Trigonal SrCaAg2As2 from first principles

The starting structure is a calculated one from the Open Quantum Materials Database.

Our DFT code relaxed the cell in r2SCAN, with our DFT code's soft PAW datasets, plane waves to 500 eV, Gaussian smearing of 0.02 eV. That geometry also served for the hybrid HSE06 (our DFT code). A copy was also relaxed with PBEsol (our DFT code) and the machine-learned potential PET-OMAD-S.

Computing times, on virtual CPUs of a shared AMD EPYC server
Method | k-points | One run
r2SCAN (our DFT code) | 7×7×4 | 36 s on 1 CPU
r2SCAN (VASP) | 7×7×4 | not given
PBEsol (our DFT code) | 7×7×4 | 19 s on 1 CPU
MS1 (VASP) | 7×7×4 | not given
r2SCAN+rVV10 (our DFT code) | 7×7×4 | 23 s on 1 CPU
HSE06 (our DFT code) | 4×4×2 | 41 s on 1 CPU
HISS (our DFT code) | 4×4×2 | 45 s on 1 CPU
PET-OMAD-S | n/a | under 1 s on 1 CPU
One run is the wall time to compute the 6-atom cell from scratch, at fixed geometry with those k-points, plus any analysis of its bands, orbitals and charges, which differs between methods. Semilocal runs correct the energies, forces and stresses of HSE06 (our DFT code) and HISS (our DFT code) for a coarse k-mesh, and a single run's time leaves them out.

The HSE06 k-mesh is coarse, which can put its gap about 0.1 eV off.

The crystal is trigonal (P-3m1). Its primitive cell in JSON:
{"lattice_angstrom": [[2.2498, -3.8968, 0.0], [2.2498, 3.8968, 0.0], [0.0, 0.0, 8.0622]], "species": ["Ca", "As", "As", "Sr", "Ag", "Ag"], "fractional": [[0.0, 0.0, 0.5], [0.6667, 0.3333, 0.7409], [0.3333, 0.6667, 0.2591], [0.0, 0.0, 0.0], [0.6667, 0.3333, 0.2705], [0.3333, 0.6667, 0.7295]]}

Property | Method and value
Band gap (eV) | r2SCAN gives 0.10, HSE06 gives 0.37, PBEsol gives 0.00
Formation energy (eV/atom) | r2SCAN gives −0.897, PBEsol gives −0.783, PET-OMAD-S gives −0.777
Volume per atom (Å³) | r2SCAN gives 23.56, PBEsol gives 22.79, PET-OMAD-S gives 22.77
Bulk modulus (GPa) | PBEsol gives 59, PET-OMAD-S gives 55
Harmonic-mean electron mass (m_e) | HSE06 gives 0.039
Harmonic-mean hole mass (m_e) | HSE06 gives 0.06
Shear modulus (GPa) | PBEsol gives 34, PET-OMAD-S gives 31

The r2SCAN gap is so narrow that the bands may be crossed or inverted. The hybrid HISS in our DFT code disagrees on the band gap, giving 0.71 eV.

At 0 K, PBEsol finds no imaginary vibration at the zone centre.